Relaxed structures: TaWS4

Sheets with different numbers of (010) layers were taken from layered TaWS4, stacked as in the bulk. Indices refer to the conventional cell of the ordered crystal (Pmmn). On the hexagonal axes of the simpler crystal in which Ta and W aren't told apart, (010) is of the type {0001}. Each sheet stands free in vacuum, and its atoms and in-plane lattice relaxed.

TaWS4 (Pmmn), relaxed in rVV10:
{"group": "Pmmn", "origin": 2, "cell": {"a": 3.294, "b": 12.32, "c": 5.716}, "sites": [["S", "4e", 0.25, 0.1237, 0.4198], ["S", "4e", 0.25, 0.6216, 0.0882], ["Ta", "2a", 0.25, 0.25, 0.0784], ["W", "2b", 0.25, 0.75, 0.4151]]}

TaWS4 (Pmmn), relaxed in r2SCAN+D3(BJ)+SOC:
{"group": "Pmmn", "origin": 2, "cell": {"a": 3.249, "b": 12.236, "c": 5.64}, "sites": [["S", "4e", 0.25, 0.1249, 0.4198], ["S", "4e", 0.25, 0.6226, 0.0886], ["Ta", "2a", 0.25, 0.25, 0.0779], ["W", "2b", 0.25, 0.75, 0.4151]]}

A sheet of TaWS4 (Pmmn), 1 layer, relaxed in r2SCAN+D3(BJ):
6
Lattice="3.2578 0 0 0 5.6562 0 0 0 16.1647" pbc="T T F"
S 1.629 0.499 6.524
S 0 3.281 6.553
W 1.629 2.344 8.082
Ta 0 5.217 8.082
S 1.629 0.499 9.641
S 0 3.281 9.611

A sheet of TaWS4 (Pmmn), 1 layer, relaxed in rVV10:
6
Lattice="3.2973 0 0 0 5.7236 0 0 0 16.1647" pbc="T T F"
S 1.649 0.504 6.502
S 0 3.321 6.528
W 1.649 2.376 8.082
Ta 0 5.275 8.082
S 0 3.321 9.637
S 1.649 0.504 9.662

A sheet of TaWS4 (Pmmn), 1 layer, relaxed in r2SCAN+D3(BJ)+SOC:
6
Lattice="3.2574 0 0 0 5.6549 0 0 0 16.1647" pbc="T T F"
S 1.629 0.499 6.525
S 0 3.28 6.553
W 1.629 2.346 8.082
Ta 0 5.214 8.082
S 1.629 0.499 9.64
S 0 3.28 9.611

A sheet of TaWS4 (Pmmn), 2 layers, relaxed in r2SCAN+D3(BJ):
12
Lattice="3.2538 0 0 0 5.6483 0 0 0 22.3248" pbc="T T F"
S 1.627 0.502 6.539
S 0 3.279 6.57
W 1.627 2.343 8.103
Ta 0 5.212 8.1
S 0 3.279 9.629
S 1.627 0.5 9.657
S 1.627 2.369 12.695
S 0 5.148 12.668
Ta 1.627 0.437 14.224
W 0 3.305 14.222
S 1.627 2.37 15.755
S 0 5.147 15.786

A sheet of TaWS4 (Pmmn), 2 layers, relaxed in rVV10:
12
Lattice="3.2953 0 0 0 5.7195 0 0 0 22.3248" pbc="T T F"
S 1.648 0.505 6.497
S 0 3.318 6.525
W 1.648 2.374 8.083
Ta 0 5.271 8.08
S 0 3.319 9.636
S 1.648 0.504 9.659
S 1.648 2.4 12.689
S 0 5.216 12.665
Ta 1.648 0.448 14.245
W 0 3.346 14.242
S 1.648 2.402 15.8
S 0 5.215 15.828

A sheet of TaWS4 (Pmmn), 2 layers, relaxed in r2SCAN+D3(BJ)+SOC:
12
Lattice="3.2533 0 0 0 5.6476 0 0 0 22.3248" pbc="T T F"
S 1.627 0.502 6.539
S 0 3.278 6.569
W 1.627 2.346 8.102
Ta 0 5.21 8.1
S 0 3.278 9.629
S 1.627 0.501 9.655
S 1.627 2.369 12.696
S 0 5.147 12.67
Ta 1.627 0.438 14.225
W 0 3.302 14.223
S 1.627 2.37 15.756
S 0 5.146 15.786

A sheet of TaWS4 (Pmmn), 3 layers, relaxed in r2SCAN+D3(BJ):
18
Lattice="3.2525 0 0 0 5.6451 0 0 0 28.4849" pbc="T T F"
S 1.626 0.5 6.56
S 0 3.276 6.591
W 1.626 2.341 8.125
Ta 0 5.208 8.123
S 1.626 0.499 9.68
S 0 3.277 9.652
S 1.626 2.368 12.713
S 0 5.144 12.684
Ta 1.626 0.437 14.242
W 0 3.302 14.242
S 1.626 2.368 15.772
S 0 5.144 15.801
S 1.626 0.499 18.805
S 0 3.277 18.833
W 1.626 2.341 20.36
Ta 0 5.208 20.362
S 1.626 0.5 21.925
S 0 3.276 21.893

A sheet of TaWS4 (Pmmn), 3 layers, relaxed in rVV10:
18
Lattice="3.2946 0 0 0 5.7179 0 0 0 28.4849" pbc="T T F"
S 1.647 0.505 6.497
S 0 3.317 6.525
W 1.647 2.373 8.084
Ta 0 5.27 8.081
S 0 3.319 9.637
S 1.647 0.504 9.661
S 1.647 2.4 12.687
S 0 5.213 12.661
Ta 1.647 0.448 14.242
W 0 3.344 14.242
S 1.647 2.4 15.798
S 0 5.213 15.824
S 1.647 0.504 18.824
S 0 3.319 18.848
W 1.647 2.373 20.401
Ta 0 5.27 20.404
S 1.647 0.505 21.988
S 0 3.317 21.96

A sheet of TaWS4 (Pmmn), 3 layers, relaxed in r2SCAN+D3(BJ)+SOC:
18
Lattice="3.2519 0 0 0 5.645 0 0 0 28.4849" pbc="T T F"
S 1.626 0.5 6.559
S 0 3.275 6.589
W 1.626 2.343 8.123
Ta 0 5.206 8.121
S 0 3.276 9.65
S 1.626 0.499 9.677
S 1.626 2.368 12.713
S 0 5.143 12.685
Ta 1.626 0.438 14.242
W 0 3.3 14.242
S 1.626 2.368 15.772
S 0 5.143 15.8
S 1.626 0.499 18.808
S 0 3.276 18.835
W 1.626 2.343 20.362
Ta 0 5.206 20.364
S 1.626 0.5 21.926
S 0 3.275 21.896
